Computed properties of Zn3Sn3S4Se2 (C2/m)

Zn3Sn3S4Se2 was derived from Pb3Sn3S4Se2 (C2/m; itself made from PbSnS2 by substitution) by replacing Pb by Zn.

We optimised the atoms and lattice with plane-wave PBEsol in VASP, keeping the symmetry. We then ran the hybrid HSE06 (VASP) on the result. For comparison we relaxed it with the machine-learned potential PET-MAD-S 1.6.

Computing times, on virtual CPUs of a shared Intel Xeon server
Method | k-points | One run
PBEsol (VASP) | 8×4×8 | 2.4 min on 6 CPUs
HSE06 (VASP) | 8×4×8 | 2 h on 16 CPUs
PET-MAD-S 1.6 | n/a | under 1 s on 1 CPU
One run is the wall time to compute the 12-atom cell from scratch, at fixed geometry with those k-points, plus any analysis of its bands, orbitals and charges, which differs between methods. HSE06 (VASP) takes its exact exchange from every second k-point along each axis.

A machine-learned potential finds that this structure, once disturbed, distorts and gains at least 85 meV per atom. The formation energy's elemental references include the S8 molecule. HSE06 tends to make a metal's bands too wide and its moments too large, so a GGA is often nearer to measurement. The density of states is a broadened average over interpolated bands, and can be 20% or more from the value at the Fermi level itself.

data_Zn3Sn3S4Se2
_symmetry_space_group_name_H-M 'C2/m'
_symmetry_Int_Tables_number 12
_cell_length_a 16.9
_cell_length_b 3.852
_cell_length_c 7.776
_cell_angle_alpha 90
_cell_angle_beta 103.87
_cell_angle_gamma 90
loop_
_atom_site_label
_atom_site_fract_x
_atom_site_fract_y
_atom_site_fract_z
S1 0.4921 0 0.2674
S2 0.1741 0 0.0587
Se1 0.1579 0 0.6028
Sn1 0 0 0
Sn2 0.6632 0 0.3296
Zn1 0.334 0 0.1481
Zn2 0 0 0.5

Method | Formation energy (eV/atom) | Volume per atom (Å³) | Bulk modulus (GPa) | Density of states within 0.4 eV of E_F (states/eV per atom)
PBEsol | −0.431 | 20.47 | n/a | 0.14
HSE06 | n/a | n/a | n/a | 0.06
PET-MAD-S 1.6 | −0.517 | 21.58 | 56 | n/a

It has no band gap in PBEsol. It has none in HSE06 either.

At 0 K, PET-MAD-S 1.6 finds it unstable, with imaginary vibration at the zone centre (down to 71i cm⁻¹).